Tetragonal Be2Cd3Te5 from first principles

This crystal was built from Mg2Cd3Te5 (I-4m2; itself made from CdTe by substitution) by replacing Mg by Be.

Method
The geometry is from r2SCAN (our DFT code, 500 eV cutoff) under symmetry constraints. Single-point runs followed with the hybrid HSE06 (our DFT code). Values from PBEsol (our DFT code) follow a separate relaxation.

Computing times, on virtual CPUs of a shared AMD EPYC server
Method | k-points | One run
r2SCAN (our DFT code) | 5×5×5 | 2 min on 1 CPU
PBEsol (our DFT code) | 5×5×5 | 49 s on 1 CPU
TASK (VASP) | 5×5×5 | not given
HSE06 (our DFT code) | 3×3×3 | 70 s on 2 CPUs
DD-r2SCANH+SOC (our DFT code) | 3×3×3 | 6.7 min on 8 CPUs
One run is the wall time to compute the 10-atom cell from scratch, at fixed geometry with those k-points, plus any analysis of its bands, orbitals and charges, which differs between methods. One run of DD-r2SCANH+SOC (our DFT code) leaves out the run for its permittivity.

Spin-orbit coupling is left out of the properties listed below, though the crystal holds Te.

Structure
The crystal is tetragonal (I-4m2). Its primitive cell in fractional coordinates:
a, b, c = 4.328, 4.328, 16.209 Å; α, β, γ = 97.67°, 82.33°, 90°
Be 0.5971 0.4029 0.8059
Be 0.4029 0.5971 0.1941
Cd 0 0 0
Cd 0.8058 0.1942 0.3884
Cd 0.1942 0.8058 0.6116
Te 0.9437 0.5563 0.1126
Te 0.3622 0.1378 0.2756
Te 0.75 0.75 0.5
Te 0.1378 0.3622 0.7244
Te 0.5563 0.9437 0.8874

Be has 4 Te at 2.52 Å; Cd has 4 Te at 2.80 to 2.81 Å.

Properties
Property | Method and value
Band gap (eV) | r2SCAN gives 1.82, HSE06 gives 2.19, PBEsol gives 1.33
Formation energy (eV/atom) | r2SCAN gives −0.465, PBEsol gives −0.313
Volume per atom (Å³) | r2SCAN gives 29.82, PBEsol gives 28.91
Mean static permittivity | r2SCAN gives 10.2, PBEsol gives 11.0
Bulk modulus (GPa) | PBEsol gives 48
Harmonic-mean electron mass (m_e) | r2SCAN gives 0.150, PBEsol gives 0.124

In r2SCAN the gap is direct; the valence edge is mainly Te p; the conduction edge is mainly Cd s and Te s.

Stability
At 0 K, r2SCAN finds no imaginary vibration at the zone centre.